Computed properties of Al5P2AsSb2 (Imm2)

The starting structure is that of AlSb (F-43m), with 2/5 of the Sb replaced by P and 1/5 of the Sb replaced by As in one ordered arrangement.

How was it computed?
We optimised the atoms and lattice with plane-wave r2SCAN in VASP, keeping the symmetry. We then ran the hybrid HSE06 (VASP) on the result. For comparison we relaxed it with PBEsol (VASP) and the machine-learned potential SevenNet-0.

Computing times, on virtual CPUs of a shared Intel Xeon server
Method | k-points | One run
r2SCAN (VASP) | 8×8×8 | 4.6 min on 6 CPUs
PBEsol (VASP) | 8×8×8 | 4 min on 2 CPUs
r2SCAN+rVV10 (VASP) | 8×8×8 | 11 min on 2 CPUs
TASK (VASP) | 8×8×8 | 6.9 min on 2 CPUs
HSE06 (VASP) | 4×4×4 | 13 min on 16 CPUs
MN12-SX (VASP) | 4×4×4 | 16 min on 16 CPUs
SevenNet-0 | n/a | under 1 s on 1 CPU
One run is the wall time to compute the 10-atom cell from scratch, at fixed geometry with those k-points, plus any analysis of its bands, orbitals and charges, which differs between methods.

Spin-orbit coupling is left out of the properties listed below, though the crystal holds Sb. The formation energy's elemental references include orthorhombic P.

Where are the atoms?
The crystal is orthorhombic, Imm2 (No. 44), with a = 4.091 Å, b = 20.492 Å, c = 5.787 Å. Its sites are Al 4d (0, 0.1033, 0.031), 4d (0, 0.2900, 0.976), 2b (1/2, 0, 0.491); P 4d (0, 0.2025, 0.249); As 2a (0, 0, 0.252); Sb 4d (0, 0.3941, 0.249).

What is known of its stability?
At 0 K, SevenNet-0 finds no imaginary vibration in a supercell of 80 atoms.

What does the calculation predict?
Band gap (eV): r2SCAN gives 1.01, HSE06 gives 1.33, PBEsol gives 0.60
Formation energy (eV/atom): r2SCAN gives −0.477, PBEsol gives −0.319, SevenNet-0 gives −0.393
Volume per atom (Å³): r2SCAN gives 24.26, PBEsol gives 24.17, SevenNet-0 gives 24.46
Bulk modulus (GPa): SevenNet-0 gives 65
Harmonic-mean electron mass (m_e): r2SCAN gives 0.343, PBEsol gives 0.338
Harmonic-mean hole mass (m_e): r2SCAN gives 0.32, PBEsol gives 0.31

In r2SCAN the gap is direct; the valence edge is mainly Sb p.